Y4S3O3 (Pnc2)

This crystal was built from In2O3 (Pbcn) by replacing In by Y, then replacing 50% of the O by S in an ordered pattern.

How was it computed?
Our DFT code relaxed the cell in PBEsol, with our DFT code's soft PAW datasets, plane waves to 420 eV, Gaussian smearing of 0.02 eV. That geometry also served for the hybrid HSE06@PBE (GPAW).

Computing times, on virtual CPUs of a shared Intel Xeon (Granite Rapids) server
Method | k-points | One run
PBEsol (our DFT code) | 3×4×4 | 4.5 min on 1 CPU
r2SCAN (our DFT code) | 3×4×4 | 2.5 min on 6 CPUs
HSE06@PBE (GPAW) | 2×2×2 | not given
One run is the wall time to compute the 20-atom cell from scratch, at fixed geometry with those k-points, plus any analysis of its bands, orbitals and charges, which differs between methods.

The HSE06@PBE k-mesh misses a band edge, which was reached by a step of 0.08 eV along the PBEsol bands. The formation energy's elemental references include the S8 molecule.

Where are the atoms?
The crystal is orthorhombic (Pnc2). Its primitive cell in POSCAR format:
Y4S3O3
1.0
9.0955 0 0
0 6.2601 0
0 0 7.1318
S O Y
6 6 8
Direct
0.845 0.3706 0.5758
0.155 0.3706 0.9242
0.345 0.8706 0.9242
0.655 0.8706 0.5758
0.5 0.5392 0.25
0 0.0392 0.25
0.6553 0.1009 0.9957
0.3447 0.1009 0.5043
0.1553 0.6009 0.5043
0.8447 0.6009 0.9957
0 0.9633 0.75
0.5 0.4633 0.75
0.1347 0.2609 0.5585
0.4381 0.2663 0.9811
0.5619 0.2663 0.5189
0.8653 0.2609 0.9415
0.9381 0.7663 0.5189
0.6347 0.7609 0.9415
0.3653 0.7609 0.5585
0.0619 0.7663 0.9811

What does the calculation predict?
Property | PBEsol | HSE06@PBE
Band gap (eV) | 2.48 | 3.77
Formation energy (eV/atom) | −2.707 | n/a
Volume per atom (Å³) | 20.30 | n/a

In PBEsol the gap is indirect; the valence edge is mainly S p; the conduction edge is mainly Y d.

What is known of its stability?
At 0 K, PBEsol finds a vibration that is very soft or unstable. Its PBEsol energy of mixing from Y2O3 and Y2S3 in the Pbcn structure is +144 meV/atom.